Relaxed structures: Sc2AlSi2

Films of Sc2AlSi2 with (100) faces were cut to different thicknesses. Each has the bulk's composition, and bare surfaces. The in-plane lattice was held at the bulk's, and all atoms relaxed.

The (100) surface of Sc2AlSi2 (P4/mbm), 9.8 Å film, relaxed in r2SCAN:
15
Lattice="6.5739 0 0 0 4.0097 0 0 0 21.8414" pbc="T T F"
Sc 5.323 0 6.63
Si 0.694 2.005 6.698
Al 3.26 2.005 7.604
Si 5.739 2.005 8.474
Sc 1.188 0 8.675
Sc 4.46 0 9.811
Si 2.485 2.005 10.064
Al 0 2.005 10.921
Si 4.089 2.005 11.777
Sc 2.114 0 12.03
Sc 5.386 0 13.167
Si 0.835 2.005 13.367
Al 3.313 2.005 14.237
Si 5.88 2.005 15.143
Sc 1.251 0 15.212

The (100) surface of Sc2AlSi2 (P4/mbm), 9.8 Å film, relaxed in PBEsol:
15
Lattice="6.5457 0 0 0 3.9642 0 0 0 21.8414" pbc="T T F"
Sc 5.305 0 6.645
Si 0.696 1.982 6.707
Al 3.237 1.982 7.613
Si 5.709 1.982 8.483
Sc 1.169 0 8.702
Sc 4.434 0 9.821
Si 2.471 1.982 10.062
Al 0 1.982 10.921
Si 4.074 1.982 11.78
Sc 2.112 0 12.02
Sc 5.376 0 13.139
Si 0.836 1.982 13.359
Al 3.309 1.982 14.228
Si 5.85 1.982 15.134
Sc 1.24 0 15.196

The (100) surface of Sc2AlSi2 (P4/mbm), 13.1 Å film, relaxed in r2SCAN:
20
Lattice="6.5739 0 0 0 4.0097 0 0 0 25.1142" pbc="T T F"
Sc 5.344 0 6.62
Si 0.712 2.005 6.689
Al 3.268 2.005 7.592
Si 5.772 2.005 8.475
Sc 1.192 0 8.712
Sc 4.464 0 9.804
Si 2.505 2.005 10.066
Al 0.038 2.005 10.897
Si 4.134 2.005 11.753
Sc 2.154 0 12.066
Sc 5.441 0 13.048
Si 0.847 2.005 13.362
Al 3.325 2.005 14.217
Si 5.792 2.005 15.048
Sc 1.177 0 15.311
Sc 4.479 0 16.402
Si 2.485 2.005 16.639
Al 6.555 2.005 17.522
Si 3.999 2.005 18.425
Sc 2.057 0 18.495

The (100) surface of Sc2AlSi2 (P4/mbm), 13.1 Å film, relaxed in PBEsol:
20
Lattice="6.5457 0 0 0 3.9642 0 0 0 25.1142" pbc="T T F"
Sc 5.324 0 6.645
Si 0.715 1.982 6.708
Al 3.25 1.982 7.612
Si 5.739 1.982 8.49
Sc 1.18 0 8.736
Sc 4.443 0 9.821
Si 2.493 1.982 10.073
Al 0.038 1.982 10.904
Si 4.122 1.982 11.76
Sc 2.152 0 12.066
Sc 5.425 0 13.048
Si 0.849 1.982 13.354
Al 3.311 1.982 14.21
Si 5.765 1.982 15.042
Sc 1.17 0 15.293
Sc 4.453 0 16.379
Si 2.466 1.982 16.624
Al 6.522 1.982 17.502
Si 3.988 1.982 18.406
Sc 2.051 0 18.469

The (100) surface of Sc2AlSi2 (P4/mbm), 16.4 Å film, relaxed in r2SCAN:
25
Lattice="6.5739 0 0 0 4.0097 0 0 0 28.3871" pbc="T T F"
Sc 5.323 0 6.608
Si 0.685 2.005 6.679
Al 3.249 2.005 7.589
Si 5.746 2.005 8.466
Sc 1.171 0 8.692
Sc 4.439 0 9.793
Si 2.475 2.005 10.063
Al 0.017 2.005 10.885
Si 4.112 2.005 11.743
Sc 2.127 0 12.066
Sc 5.42 0 13.046
Si 0.823 2.005 13.363
Al 3.287 2.005 14.194
Si 5.751 2.005 15.025
Sc 1.154 0 15.341
Sc 4.447 0 16.321
Si 2.462 2.005 16.644
Al 6.557 2.005 17.502
Si 4.098 2.005 18.324
Sc 2.135 0 18.594
Sc 5.403 0 19.695
Si 0.828 2.005 19.921
Al 3.325 2.005 20.798
Si 5.889 2.005 21.708
Sc 1.251 0 21.779

The (100) surface of Sc2AlSi2 (P4/mbm), 16.4 Å film, relaxed in PBEsol:
25
Lattice="6.5457 0 0 0 3.9642 0 0 0 28.3871" pbc="T T F"
Sc 5.305 0 6.64
Si 0.688 1.982 6.705
Al 3.227 1.982 7.616
Si 5.712 1.982 8.487
Sc 1.156 0 8.726
Sc 4.416 0 9.817
Si 2.462 1.982 10.076
Al 0.015 1.982 10.9
Si 4.098 1.982 11.757
Sc 2.123 0 12.073
Sc 5.4 0 13.054
Si 0.823 1.982 13.362
Al 3.273 1.982 14.194
Si 5.723 1.982 15.025
Sc 1.146 0 15.333
Sc 4.422 0 16.314
Si 2.447 1.982 16.63
Al 6.531 1.982 17.487
Si 4.084 1.982 18.311
Sc 2.13 0 18.571
Sc 5.39 0 19.661
Si 0.834 1.982 19.9
Al 3.318 1.982 20.771
Sc 1.241 0 21.747
Si 5.858 1.982 21.683

The (100) surface of Sc2AlSi2 (P4/mbm), 19.6 Å film, relaxed in r2SCAN:
30
Lattice="6.5739 0 0 0 4.0097 0 0 0 31.6599" pbc="T T F"
Sc 5.339 0 6.597
Si 0.701 2.005 6.669
Al 3.264 2.005 7.579
Si 5.762 2.005 8.458
Sc 1.187 0 8.682
Sc 4.455 0 9.784
Si 2.488 2.005 10.055
Al 0.032 2.005 10.879
Si 4.127 2.005 11.736
Sc 2.14 0 12.052
Sc 5.437 0 13.036
Si 0.844 2.005 13.355
Al 3.301 2.005 14.185
Si 5.764 2.005 15.016
Sc 1.176 0 15.341
Sc 4.463 0 16.319
Si 2.477 2.005 16.644
Al 0.014 2.005 17.475
Si 4.13 2.005 18.305
Sc 2.15 0 18.624
Sc 5.427 0 19.608
Si 0.84 2.005 19.924
Al 3.319 2.005 20.781
Si 5.775 2.005 21.605
Sc 1.168 0 21.876
Sc 4.474 0 22.978
Si 2.475 2.005 23.202
Al 6.551 2.005 24.081
Si 3.988 2.005 24.991
Sc 2.052 0 25.063

The (100) surface of Sc2AlSi2 (P4/mbm), 19.6 Å film, relaxed in PBEsol:
30
Lattice="6.5457 0 0 0 3.9642 0 0 0 31.6599" pbc="T T F"
Sc 5.321 0 6.636
Si 0.705 1.982 6.702
Al 3.243 1.982 7.613
Si 5.729 1.982 8.486
Sc 1.173 0 8.724
Sc 4.433 0 9.815
Si 2.476 1.982 10.075
Al 0.031 1.982 10.901
Si 4.114 1.982 11.757
Sc 2.139 0 12.067
Sc 5.419 0 13.051
Si 0.845 1.982 13.362
Al 3.288 1.982 14.193
Si 5.736 1.982 15.022
Sc 1.167 0 15.339
Sc 4.44 0 16.321
Si 2.464 1.982 16.638
Al 0.015 1.982 17.467
Si 4.118 1.982 18.298
Sc 2.146 0 18.609
Sc 5.412 0 19.593
Si 0.842 1.982 19.903
Al 3.303 1.982 20.759
Si 5.749 1.982 21.585
Sc 1.16 0 21.845
Sc 4.446 0 22.936
Si 2.456 1.982 23.174
Al 6.516 1.982 24.047
Sc 2.048 0 25.024
Si 3.978 1.982 24.958
